Relaxed structures: BaBiO3

Biaxial strain was applied to BaBiO3 in the (001) plane. Positive strain is tensile. The atoms and the rest of the lattice relaxed, so that the only stress is the imposed one.

BaBiO3 (C2/m), +0.5% biaxial strain in the (001) plane, relaxed in r2SCAN (VASP):
{"group": "C2/m", "cell": {"a": 10.673, "b": 6.188, "c": 6.206, "beta": 125.38}, "sites": [["Ba", "4i", 0.2498, 0, 0.7568], ["Bi", "2a", 0, 0, 0], ["Bi", "2d", 0, 0.5, 0.5], ["O", "4i", 0.24, 0.5, 0.6668], ["O", "8j", 0.0398, 0.2582, 0.7789]]}

BaBiO3 (C2/m), +0.5% biaxial strain in the (001) plane, relaxed in PBEsol (VASP):
{"group": "C2/m", "cell": {"a": 10.63, "b": 6.157, "c": 6.179, "beta": 125.46}, "sites": [["Ba", "4i", 0.2497, 0, 0.759], ["Bi", "2a", 0, 0, 0], ["Bi", "2d", 0, 0.5, 0.5], ["O", "4i", 0.2409, 0.5, 0.6606], ["O", "8j", 0.0448, 0.2569, 0.7847]]}

BaBiO3 (C2/m), +1% biaxial strain in the (001) plane, relaxed in r2SCAN (VASP):
{"group": "C2/m", "cell": {"a": 10.635, "b": 6.219, "c": 6.199, "beta": 124.95}, "sites": [["Ba", "4i", 0.2493, 0.5, 0.2421], ["Bi", "2a", 0, 0, 0], ["Bi", "2d", 0, 0.5, 0.5], ["O", "4i", 0.2403, 0.5, 0.6673], ["O", "8j", 0.0393, 0.259, 0.7787]]}

BaBiO3 (C2/m), +1% biaxial strain in the (001) plane, relaxed in PBEsol (VASP):
{"group": "C2/m", "cell": {"a": 10.59, "b": 6.188, "c": 6.171, "beta": 125.03}, "sites": [["Ba", "4i", 0.2494, 0.5, 0.2397], ["Bi", "2a", 0, 0, 0], ["Bi", "2d", 0, 0.5, 0.5], ["O", "4i", 0.2413, 0.5, 0.6611], ["O", "8j", 0.0443, 0.2577, 0.7846]]}

BaBiO3 (C2/m), +1.5% biaxial strain in the (001) plane, relaxed in r2SCAN (VASP):
{"group": "C2/m", "cell": {"a": 10.598, "b": 6.249, "c": 6.192, "beta": 124.53}, "sites": [["Ba", "4i", 0.2484, 0.5, 0.241], ["Bi", "2a", 0, 0, 0], ["Bi", "2d", 0, 0.5, 0.5], ["O", "4i", 0.2406, 0.5, 0.6677], ["O", "8j", 0.0387, 0.2597, 0.7785]]}

BaBiO3 (C2/m), +1.5% biaxial strain in the (001) plane, relaxed in PBEsol (VASP):
{"group": "C2/m", "cell": {"a": 10.551, "b": 6.218, "c": 6.164, "beta": 124.6}, "sites": [["Ba", "4i", 0.2484, 0.5, 0.2383], ["Bi", "2a", 0, 0, 0], ["Bi", "2d", 0, 0.5, 0.5], ["O", "4i", 0.2416, 0.5, 0.6615], ["O", "8j", 0.0439, 0.2584, 0.7845]]}

BaBiO3 (C2/m), +1.5% biaxial strain in the (001) plane, other dimensions held, relaxed in r2SCAN (VASP):
{"group": "C2/m", "cell": {"a": 10.731, "b": 6.249, "c": 6.245, "beta": 125.14}, "sites": [["Ba", "4i", 0.2498, 0.5, 0.2424], ["Bi", "2a", 0, 0, 0], ["Bi", "2d", 0, 0.5, 0.5], ["O", "4i", 0.2399, 0.5, 0.6677], ["O", "8j", 0.0392, 0.2588, 0.7783]]}

BaBiO3 (C2/m), +1.5% biaxial strain in the (001) plane, other dimensions held, relaxed in PBEsol (VASP):
{"group": "C2/m", "cell": {"a": 10.688, "b": 6.218, "c": 6.219, "beta": 125.23}, "sites": [["Ba", "4i", 0.2499, 0.5, 0.2399], ["Bi", "2a", 0, 0, 0], ["Bi", "2d", 0, 0.5, 0.5], ["O", "4i", 0.2408, 0.5, 0.6612], ["O", "8j", 0.0443, 0.2575, 0.7842]]}
